Relaxed structures: LaFe4Al8

In LaFe4Al8, the spins of the Fe atoms were started parallel, alternating in sign from one plane of Fe to the next, or absent. The atoms, the lattice and the sizes of the moments relaxed in each state.

LaFe4Al8 (I4/mmm), spins ferromagnetic, relaxed in r2SCAN (VASP):
{"group": "I4/mmm", "cell": {"a": 8.876, "c": 5.007}, "sites": [["Al", "8i", 0, 0.3455, 0], ["Al", "8j", 0, 0.2292, 0.5], ["Fe", "8f", 0.25, 0.25, 0.25], ["La", "2a", 0, 0, 0]]}

LaFe4Al8 (I4/mmm), spins ferromagnetic, relaxed in PBEsol (GPAW):
{"group": "I4/mmm", "cell": {"a": 8.771, "c": 5.004}, "sites": [["Al", "8i", 0, 0.3433, 0], ["Al", "8j", 0, 0.2255, 0.5], ["Fe", "8f", 0.25, 0.25, 0.25], ["La", "2a", 0, 0, 0]]}

LaFe4Al8 (I4/mmm), spins alternating (110) planes, relaxed in r2SCAN (VASP):
{"group": "I4/mmm", "cell": {"a": 8.872, "c": 5.005}, "sites": [["Al", "8i", 0, 0.3462, 0], ["Al", "8j", 0, 0.2262, 0.5], ["Fe", "8f", 0.25, 0.25, 0.25], ["La", "2a", 0, 0, 0]]}

LaFe4Al8 (I4/mmm), spins alternating (110) planes, relaxed in PBEsol (GPAW):
{"group": "I4/mmm", "cell": {"a": 8.766, "c": 5.003}, "sites": [["Al", "8i", 0, 0.3433, 0], ["Al", "8j", 0, 0.2241, 0.5], ["Fe", "8f", 0.25, 0.25, 0.25], ["La", "2a", 0, 0, 0]]}

LaFe4Al8 (I4/mmm), no spin, relaxed in r2SCAN (VASP):
{"group": "I4/mmm", "cell": {"a": 8.743, "c": 4.942}, "sites": [["Al", "8i", 0, 0.3454, 0], ["Al", "8j", 0, 0.2243, 0.5], ["Fe", "8f", 0.25, 0.25, 0.25], ["La", "2a", 0, 0, 0]]}

LaFe4Al8 (I4/mmm), no spin, relaxed in PBEsol (GPAW):
{"group": "I4/mmm", "cell": {"a": 8.724, "c": 4.969}, "sites": [["Al", "8i", 0, 0.3436, 0], ["Al", "8j", 0, 0.2234, 0.5], ["Fe", "8f", 0.25, 0.25, 0.25], ["La", "2a", 0, 0, 0]]}
